Relaxed structures: MnHgCl2

In MnHgCl2, every Hg atom was replaced by Zn or Cd. Each began in the structure of MnHgCl2, and the atoms and the lattice relaxed within its symmetry.

MnHgCl2 (C2/m), spin-polarized, relaxed in SOGGA (VASP):
{"group": "C2/m", "cell": {"a": 6.094, "b": 3.54, "c": 9.427, "beta": 102.52}, "sites": [["Cl", "4i", 0.2167, 0, 0.6542], ["Hg", "2a", 0, 0, 0], ["Mn", "2d", 0, 0.5, 0.5]]}

MnHgCl2 (C2/m), spin-polarized, relaxed in HISS (our DFT code):
{"group": "C2/m", "cell": {"a": 6.399, "b": 3.695, "c": 10.548, "beta": 101.74}, "sites": [["Cl", "4i", 0.211, 0, 0.6341], ["Hg", "2a", 0, 0, 0], ["Mn", "2d", 0, 0.5, 0.5]]}

MnHgCl2 (C2/m), spin-polarized, relaxed in HSE06 (our DFT code):
{"group": "C2/m", "cell": {"a": 6.422, "b": 3.707, "c": 10.678, "beta": 101.78}, "sites": [["Cl", "4i", 0.2109, 0, 0.6325], ["Hg", "2a", 0, 0, 0], ["Mn", "2d", 0, 0.5, 0.5]]}

MnHgCl2 (C2/m), spin-polarized, relaxed in WC (SIESTA):
{"group": "C2/m", "cell": {"a": 17.249, "b": 3.457, "c": 5.934, "beta": 96.38}, "sites": [["Cl", "4i", 0.0863, 0, 0.8627], ["Cl", "4i", 0.0863, 0.5, 0.3627], ["Hg", "4i", 0.25, 0, 0.25], ["Mn", "2b", 0, 0.5, 0], ["Mn", "2c", 0, 0, 0.5]]}

MnZnCl2 (C2/m), spin-polarized, unstable to distortion according to a learned potential, relaxed in r2SCAN (our DFT code):
{"group": "C2/m", "cell": {"a": 6.274, "b": 3.627, "c": 9.671, "beta": 102.36}, "sites": [["Cl", "4i", 0.2152, 0, 0.6498], ["Mn", "2d", 0, 0.5, 0.5], ["Zn", "2a", 0, 0, 0]]}

MnZnCl2 (C2/m), spin-polarized, unstable to distortion according to a learned potential, relaxed in HISS (our DFT code):
{"group": "C2/m", "cell": {"a": 6.36, "b": 3.673, "c": 10.382, "beta": 101.46}, "sites": [["Cl", "4i", 0.2105, 0, 0.6371], ["Mn", "2d", 0, 0.5, 0.5], ["Zn", "2a", 0, 0, 0]]}

MnZnCl2 (C2/m), spin-polarized, unstable to distortion according to a learned potential, relaxed in HSE06 (our DFT code) (doubtful: it relaxed to a cell whose proportions differ from the given one's by over 8%):
{"group": "C2/m", "cell": {"a": 6.361, "b": 3.674, "c": 10.603, "beta": 101.23}, "sites": [["Cl", "4i", 0.2096, 0, 0.6346], ["Mn", "2d", 0, 0.5, 0.5], ["Zn", "2a", 0, 0, 0]]}

MnZnCl2 (C2/m), spin-polarized, unstable to distortion according to a learned potential, relaxed in WC (SIESTA):
{"group": "C2/m", "cell": {"a": 16.648, "b": 3.403, "c": 5.813, "beta": 95.53}, "sites": [["Cl", "4i", 0.0916, 0.5, 0.3603], ["Cl", "4i", 0.0917, 0, 0.8603], ["Mn", "2b", 0, 0.5, 0], ["Mn", "2c", 0, 0, 0.5], ["Zn", "4i", 0.25, 0, 0.2505]]}

MnCdCl2 (C2/m), spin-polarized, relaxed in HISS (our DFT code):
{"group": "C2/m", "cell": {"a": 6.401, "b": 3.62, "c": 10.565, "beta": 99.96}, "sites": [["Cd", "2a", 0, 0, 0], ["Cl", "4i", 0.2053, 0, 0.6349], ["Mn", "2d", 0, 0.5, 0.5]]}

MnCdCl2 (C2/m), spin-polarized, relaxed in HSE06 (our DFT code) (doubtful: it relaxed to a cell whose proportions differ from the given one's by over 8%):
{"group": "C2/m", "cell": {"a": 6.409, "b": 3.63, "c": 10.754, "beta": 100.43}, "sites": [["Cd", "2a", 0, 0, 0], ["Cl", "4i", 0.2069, 0, 0.6328], ["Mn", "2d", 0, 0.5, 0.5]]}

MnCdCl2 (C2/m), spin-polarized, relaxed in WC (SIESTA):
{"group": "C2/m", "cell": {"a": 17.476, "b": 3.423, "c": 5.782, "beta": 95.13}, "sites": [["Cd", "4i", 0.25, 0.5, 0.7495], ["Cl", "4i", 0.0873, 0, 0.8599], ["Cl", "4i", 0.0873, 0.5, 0.3599], ["Mn", "2b", 0, 0.5, 0], ["Mn", "2c", 0, 0, 0.5]]}

MnZnCl2 (C2/m), held on the lattice of MnHgCl2, spin-polarized, relaxed in PBEsol (our DFT code):
{"group": "C2/m", "cell": {"a": 6.152, "b": 3.569, "c": 9.525, "beta": 102.46}, "sites": [["Cl", "4i", 0.2158, 0, 0.6519], ["Mn", "2d", 0, 0.5, 0.5], ["Zn", "2a", 0, 0, 0]]}

MnZnCl2 (C2/m), held on the lattice of MnHgCl2, spin-polarized, relaxed in r2SCAN (our DFT code):
{"group": "C2/m", "cell": {"a": 18.923, "b": 3.653, "c": 6.321, "beta": 96.36}, "sites": [["Cl", "4i", 0.0746, 0, 0.8589], ["Cl", "4i", 0.0746, 0.5, 0.3589], ["Mn", "2b", 0, 0.5, 0], ["Mn", "2c", 0, 0, 0.5], ["Zn", "4i", 0.25, 0, 0.2493]]}

MnZnCl2 (C2/m), held on the lattice of MnHgCl2, spin-polarized, relaxed in HISS (our DFT code):
{"group": "C2/m", "cell": {"a": 20.749, "b": 3.696, "c": 6.4, "beta": 95.95}, "sites": [["Cl", "4i", 0.0671, 0.5, 0.3565], ["Cl", "4i", 0.0671, 0, 0.8565], ["Mn", "2b", 0, 0.5, 0], ["Mn", "2c", 0, 0, 0.5], ["Zn", "4i", 0.25, 0, 0.2462]]}

MnZnCl2 (C2/m), held on the lattice of MnHgCl2, spin-polarized, relaxed in HSE06 (our DFT code) (doubtful: it relaxed to a cell whose proportions differ from the given one's by over 8%):
{"group": "C2/m", "cell": {"a": 21.248, "b": 3.706, "c": 6.419, "beta": 95.8}, "sites": [["Cl", "4i", 0.0655, 0.5, 0.356], ["Cl", "4i", 0.0655, 0, 0.856], ["Mn", "2b", 0, 0.5, 0], ["Mn", "2c", 0, 0, 0.5], ["Zn", "4i", 0.25, 0.5, 0.7541]]}

MnZnCl2 (C2/m), held on the lattice of MnHgCl2, spin-polarized, relaxed in WC (SIESTA):
{"group": "C2/m", "cell": {"a": 17.239, "b": 3.457, "c": 5.935, "beta": 96.36}, "sites": [["Cl", "4i", 0.0874, 0.5, 0.3626], ["Cl", "4i", 0.0874, 0, 0.8626], ["Mn", "2b", 0, 0.5, 0], ["Mn", "2c", 0, 0, 0.5], ["Zn", "4i", 0.25, 0.5, 0.7481]]}
